Relaxed structures: MoSeS

The amount of Bi in MoSeS was varied, by putting it in place of one Mo atom (next to 6 Se) in cells of 36 and 12 atoms. In each cell the atoms and the lattice relaxed.

Bi substituting for Mo (next to 6 Se) in MoSeS (P-3m1), 8.33% Bi, relaxed in PBE+D3(BJ) (GPAW):
{"group": "P31m", "cell": {"a": 5.63, "c": 24.854}, "sites": [["Bi", "1a", 0, 0, 0.6295], ["Mo", "1a", 0, 0, 0.121], ["Mo", "2b", "1/3", "2/3", 0.121], ["Mo", "2b", "1/3", "2/3", 0.6289], ["Mo", "3c", 0, 0.6671, 0.881], ["Mo", "3c", 0, 0.6672, 0.3689], ["S", "1a", 0, 0, 0.819], ["S", "1a", 0, 0, 0.9427], ["S", "2b", "1/3", "2/3", 0.8195], ["S", "2b", "1/3", "2/3", 0.9427], ["S", "3c", 0, 0.6667, 0.1827], ["S", "3c", 0, 0.6667, 0.0593], ["Se", "1a", 0, 0, 0.3012], ["Se", "1a", 0, 0, 0.4371], ["Se", "2b", "1/3", "2/3", 0.3012], ["Se", "2b", "1/3", "2/3", 0.4364], ["Se", "3c", 0, 0.6219, 0.7021], ["Se", "3c", 0, 0.6239, 0.556]]}

Bi substituting for Mo (next to 6 Se) in MoSeS (P-3m1), 25% Bi, relaxed in PBE+D3(BJ) (GPAW):
12
Lattice="1.6092 -2.7873 0 1.6092 2.7873 0 0 0 26.3079" pbc="T T T"
S 1.609 0.929 1.646
Mo 1.609 -0.929 3.189
S 1.609 0.929 4.732
Se 1.609 -0.929 7.677
Mo 1.609 0.929 9.372
Se 1.609 -0.929 11.069
Se 1.609 0.929 14.116
Bi 1.609 -0.929 16.542
Se 1.609 0.929 18.967
S 1.609 -0.929 21.968
Mo 1.609 0.929 23.513
S 1.609 -0.929 25.056
